Computed properties of Ti2VPt3 (P4/mmm)

This crystal was derived from Ti2VIr3 (P4/mmm) by replacing Ir by Pt.

How was it computed?
Our DFT code relaxed the cell in PBEsol, with our DFT code's soft PAW datasets, plane waves to 420 eV, Gaussian smearing of 0.1 eV. A copy was also relaxed with the hybrid HSE06 (our DFT code).

Computing times, on virtual CPUs of a shared AMD EPYC server
Method | k-points | One run
PBEsol (our DFT code) | 13×13×4 | 32 s on 1 CPU
r2SCAN (our DFT code) | 13×13×4 | 41 s on 1 CPU
HSE06 (our DFT code) | 11×11×3 | 31 s on 4 CPUs
HISS (our DFT code) | 11×11×3 | 34 s on 4 CPUs
One run is the wall time to compute the 6-atom cell from scratch, at fixed geometry with those k-points, plus any analysis of its bands, orbitals and charges, which differs between methods.

The plasma energy is the unscreened one, from the bands' slopes on the Fermi surface, which was sampled on a fine grid of its own, and not on the k-mesh. It is not the plasmon's energy, which is shifted by transitions between bands. Among metals that have been measured, Drude fits to optical data mostly come within 10% of such values for simple and noble metals. They are up to about 40% lower for transition metals and their compounds, and lower still for strongly correlated ones. The mean over directions is a root mean square. Spin-orbit coupling can matter with Pt: in tests on metals with 5d elements, it lowered the plasma energy by 5% typically and 17% at most. The resistivity is only the part that phonons cause in a perfect, ordered crystal, by the Boltzmann equation with harmonic phonons and no thermal expansion. In tests, half of 74 compounds measured 1.1 to 2 times r2SCAN's value, or 1.2 to 2.1 times PBEsol's, in part from their defects. A quarter measured more, carbides often several times as much, and a few about a third less than was computed. Spin-orbit coupling is left out, and can matter with Pt: in tests with Ta, W, Re, Ir and Pt, leaving it out put the resistivity 4 to 36% low. The mean over directions is the inverse of the mean conductivity, and is near a polycrystal's value. HSE06 tends to make a metal's bands too wide and its moments too large, so a GGA is often nearer to measurement.

Where are the atoms?
data_Ti2VPt3
_symmetry_space_group_name_H-M 'P4/mmm'
_symmetry_Int_Tables_number 123
_cell_length_a 2.741
_cell_length_b 2.741
_cell_length_c 11.612
_cell_angle_alpha 90
_cell_angle_beta 90
_cell_angle_gamma 90
loop_
_atom_site_label
_atom_site_fract_x
_atom_site_fract_y
_atom_site_fract_z
Ti1 0 0 0.3322
V1 0 0 0
Pt1 0.5 0.5 0.5
Pt2 0.5 0.5 0.1605

What does the calculation predict?
Property | Method and value
Formation energy (eV/atom) | PBEsol gives −0.807, HSE06 gives −0.862
Volume per atom (Å³) | PBEsol gives 14.54, HSE06 gives 14.66
Resistivity from phonons at 300 K (mean over directions), in μΩ cm | PBEsol gives 18.3
Drude plasma energy (mean over directions), in eV | PBEsol gives 5.76

It has no band gap in PBEsol, and the states at the Fermi level are mainly Ti d and V d. It has none in HSE06 or HISS either. BLYP in the program VASP disagrees on the volume per atom, giving 15.83 Å³. r2SCAN in our DFT code disagrees on the resistivity from phonons at 300 K (mean over directions), giving 23.1 μΩ cm.

What is known of its stability?
At 0 K, PBEsol finds no imaginary vibration in a supercell of 300 atoms.